Computed properties of LaSn2Sb (P4/mmm)

The starting structure is a calculated one from the Alexandria database (agm001225874).

Our DFT code relaxed the cell in r2SCAN, with our DFT code's soft PAW datasets, plane waves to 500 eV, Gaussian smearing of 0.1 eV. That geometry also served for RPA@r2SCAN (VASP). A copy was also relaxed with the hybrid HSE06 (our DFT code) and PBEsol (our DFT code).

Computing times, on virtual CPUs of a shared AMD EPYC server
Method | k-points | One run
r2SCAN (our DFT code) | 8×8×8 | 41 s on 1 CPU
r2SCAN (GPAW) | 8×8×8 | not given
PBEsol (our DFT code) | 8×8×8 | 28 s on 1 CPU
MS-B86bl (VASP) | 8×8×8 | not given
r2SCAN+SOC (our DFT code) | 8×8×8 | 67 s on 1 CPU
HSE06 (our DFT code) | 7×7×7 | 38 s on 4 CPUs
HSE12s (our DFT code) | 7×7×7 | 40 s on 4 CPUs
RPA@r2SCAN (VASP) | n/a | not given
One run is the wall time to compute the 4-atom cell from scratch, at fixed geometry with those k-points, plus any analysis of its bands, orbitals and charges, which differs between methods. The RPA's time for a cell covers about twenty starts of its program, on the primitive cell and several k-meshes, which count as one run.

The RPA's numerical error is about 5 meV per atom in a crystal with a clear gap and 15 in one without, or at times three times that, so it doesn't resolve smaller differences. HSE06 tends to make a metal's bands too wide and its moments too large, so a GGA is often nearer to measurement. The density of states is a broadened average over interpolated bands, and can be 20% or more from the value at the Fermi level itself.

Formation energy (eV/atom): r2SCAN gives −0.599, HSE06 gives −0.613, PBEsol gives −0.661, RPA@r2SCAN gives −0.557
Volume per atom (Å³): r2SCAN gives 28.02, HSE06 gives 27.53, PBEsol gives 26.69
Bulk modulus (GPa): HSE06 gives 60, PBEsol gives 63
Density of states at E_F (states/eV per atom): r2SCAN gives 0.55, HSE06 gives 0.50, PBEsol gives 0.60
Shear modulus (GPa): HSE06 gives 23, PBEsol gives 27
Debye temperature from elasticity (K): HSE06 gives 194, PBEsol gives 206
Highest phonon at Γ (cm⁻¹): HSE06 gives 140, PBEsol gives 145

It has no band gap in r2SCAN. It has none in HSE06 or HSE12s either.

At 0 K, PBEsol finds no imaginary vibration at the zone centre, though the machine-learned potential MACE-MPA-0 finds a vibration that is very soft or unstable.

The crystal is tetragonal, P4/mmm (No. 123), with a = 4.679 Å, c = 5.118 Å. Its sites are Sn 2e (0, 1/2, 1/2); Sb 1c (1/2, 1/2, 0); La 1a (0, 0, 0).